Relaxed structures: ScRhCoIn

In ScRhCoIn, one In atom in 8 was replaced by Ga or Ag. All runs used one cell of 32 atoms, in which the atoms and the lattice relaxed.

ScRhCoIn (F-43m), relaxed in PBEsol:
{"group": "F-43m", "cell": {"a": 6.249}, "sites": [["Co", "4d", 0.25, 0.25, 0.75], ["In", "4b", 0, 0, 0.5], ["Rh", "4c", 0.25, 0.25, 0.25], ["Sc", "4a", 0, 0, 0]]}

ScRhCoIn (F-43m), relaxed in r2SCAN+SOC:
{"group": "F-43m", "cell": {"a": 6.288}, "sites": [["Co", "4d", 0.25, 0.25, 0.75], ["In", "4b", 0, 0, 0.5], ["Rh", "4c", 0.25, 0.25, 0.25], ["Sc", "4a", 0, 0, 0]]}

ScRhCoIn (F-43m), relaxed in HSE06:
{"group": "F-43m", "cell": {"a": 6.281}, "sites": [["Co", "4d", 0.25, 0.25, 0.75], ["In", "4b", 0, 0, 0.5], ["Rh", "4c", 0.25, 0.25, 0.25], ["Sc", "4a", 0, 0, 0]]}

Ga substituting for In in ScRhCoIn (F-43m), 1 in 8, relaxed in r2SCAN:
{"group": "F-43m", "cell": {"a": 12.523}, "sites": [["Co", "16e", 0.1249, 0.1249, 0.1249], ["Co", "16e", 0.1281, 0.1281, 0.6281], ["Ga", "4d", 0.25, 0.25, 0.75], ["In", "4c", 0.25, 0.25, 0.25], ["In", "24f", 0, 0, 0.2495], ["Rh", "16e", 0.1249, 0.1249, 0.3751], ["Rh", "16e", 0.1283, 0.1283, 0.8717], ["Sc", "4a", 0, 0, 0], ["Sc", "4b", 0, 0, 0.5], ["Sc", "24g", 0.0016, 0.25, 0.75]]}

Ga substituting for In in ScRhCoIn (F-43m), 1 in 8, relaxed in PBEsol:
{"group": "F-43m", "cell": {"a": 12.445}, "sites": [["Co", "16e", 0.1249, 0.1249, 0.1249], ["Co", "16e", 0.1282, 0.1282, 0.6282], ["Ga", "4d", 0.25, 0.25, 0.75], ["In", "4c", 0.25, 0.25, 0.25], ["In", "24f", 0, 0, 0.2494], ["Rh", "16e", 0.1249, 0.1249, 0.3751], ["Rh", "16e", 0.1284, 0.1284, 0.8716], ["Sc", "4a", 0, 0, 0], ["Sc", "4b", 0, 0, 0.5], ["Sc", "24g", 0.0014, 0.25, 0.75]]}

Ga substituting for In in ScRhCoIn (F-43m), 1 in 8, relaxed in r2SCAN+SOC:
{"group": "F-43m", "cell": {"a": 12.522}, "sites": [["Co", "16e", 0.1249, 0.1249, 0.1249], ["Co", "16e", 0.1281, 0.1281, 0.6281], ["Ga", "4d", 0.25, 0.25, 0.75], ["In", "4c", 0.25, 0.25, 0.25], ["In", "24f", 0, 0, 0.2495], ["Rh", "16e", 0.1249, 0.1249, 0.3751], ["Rh", "16e", 0.1282, 0.1282, 0.8718], ["Sc", "4a", 0, 0, 0], ["Sc", "4b", 0, 0, 0.5], ["Sc", "24g", 0.0015, 0.25, 0.75]]}

Ga substituting for In in ScRhCoIn (F-43m), 1 in 8, relaxed in HSE06:
{"group": "F-43m", "cell": {"a": 12.509}, "sites": [["Co", "16e", 0.1249, 0.1249, 0.1249], ["Co", "16e", 0.1278, 0.1278, 0.6278], ["Ga", "4d", 0.25, 0.25, 0.75], ["In", "4c", 0.25, 0.25, 0.25], ["In", "24f", 0, 0, 0.2496], ["Rh", "16e", 0.125, 0.125, 0.375], ["Rh", "16e", 0.128, 0.128, 0.872], ["Sc", "4a", 0, 0, 0], ["Sc", "4b", 0, 0, 0.5], ["Sc", "24g", 0.0015, 0.25, 0.75]]}

Ag substituting for In in ScRhCoIn (F-43m), 1 in 8, relaxed in r2SCAN:
{"group": "F-43m", "cell": {"a": 12.565}, "sites": [["Ag", "4d", 0.25, 0.25, 0.75], ["Co", "16e", 0.1243, 0.1243, 0.6243], ["Co", "16e", 0.1254, 0.1254, 0.1254], ["In", "4c", 0.25, 0.25, 0.25], ["In", "24f", 0, 0, 0.2503], ["Rh", "16e", 0.1236, 0.1236, 0.8764], ["Rh", "16e", 0.1253, 0.1253, 0.3747], ["Sc", "4a", 0, 0, 0], ["Sc", "4b", 0, 0, 0.5], ["Sc", "24g", 0.0034, 0.25, 0.75]]}

Ag substituting for In in ScRhCoIn (F-43m), 1 in 8, relaxed in PBEsol:
{"group": "F-43m", "cell": {"a": 12.484}, "sites": [["Ag", "4d", 0.25, 0.25, 0.75], ["Co", "16e", 0.1245, 0.1245, 0.6245], ["Co", "16e", 0.1253, 0.1253, 0.1253], ["In", "4c", 0.25, 0.25, 0.25], ["In", "24f", 0, 0, 0.2502], ["Rh", "16e", 0.1239, 0.1239, 0.8761], ["Rh", "16e", 0.1252, 0.1252, 0.3748], ["Sc", "4a", 0, 0, 0], ["Sc", "4b", 0, 0, 0.5], ["Sc", "24g", 0.0033, 0.25, 0.75]]}

Ag substituting for In in ScRhCoIn (F-43m), 1 in 8, relaxed in r2SCAN+SOC:
{"group": "F-43m", "cell": {"a": 12.564}, "sites": [["Ag", "4d", 0.25, 0.25, 0.75], ["Co", "16e", 0.1242, 0.1242, 0.6242], ["Co", "16e", 0.1254, 0.1254, 0.1254], ["In", "4c", 0.25, 0.25, 0.25], ["In", "24f", 0, 0, 0.2503], ["Rh", "16e", 0.1236, 0.1236, 0.8764], ["Rh", "16e", 0.1253, 0.1253, 0.3747], ["Sc", "4a", 0, 0, 0], ["Sc", "4b", 0, 0, 0.5], ["Sc", "24g", 0.0034, 0.25, 0.75]]}

Ag substituting for In in ScRhCoIn (F-43m), 1 in 8, relaxed in HSE06:
{"group": "F-43m", "cell": {"a": 12.556}, "sites": [["Ag", "4d", 0.25, 0.25, 0.75], ["Co", "16e", 0.1238, 0.1238, 0.6238], ["Co", "16e", 0.1255, 0.1255, 0.1255], ["In", "4c", 0.25, 0.25, 0.25], ["In", "24f", 0, 0, 0.2504], ["Rh", "16e", 0.1229, 0.1229, 0.8771], ["Rh", "16e", 0.1253, 0.1253, 0.3747], ["Sc", "4a", 0, 0, 0], ["Sc", "4b", 0, 0, 0.5], ["Sc", "24g", 0.0038, 0.25, 0.75]]}
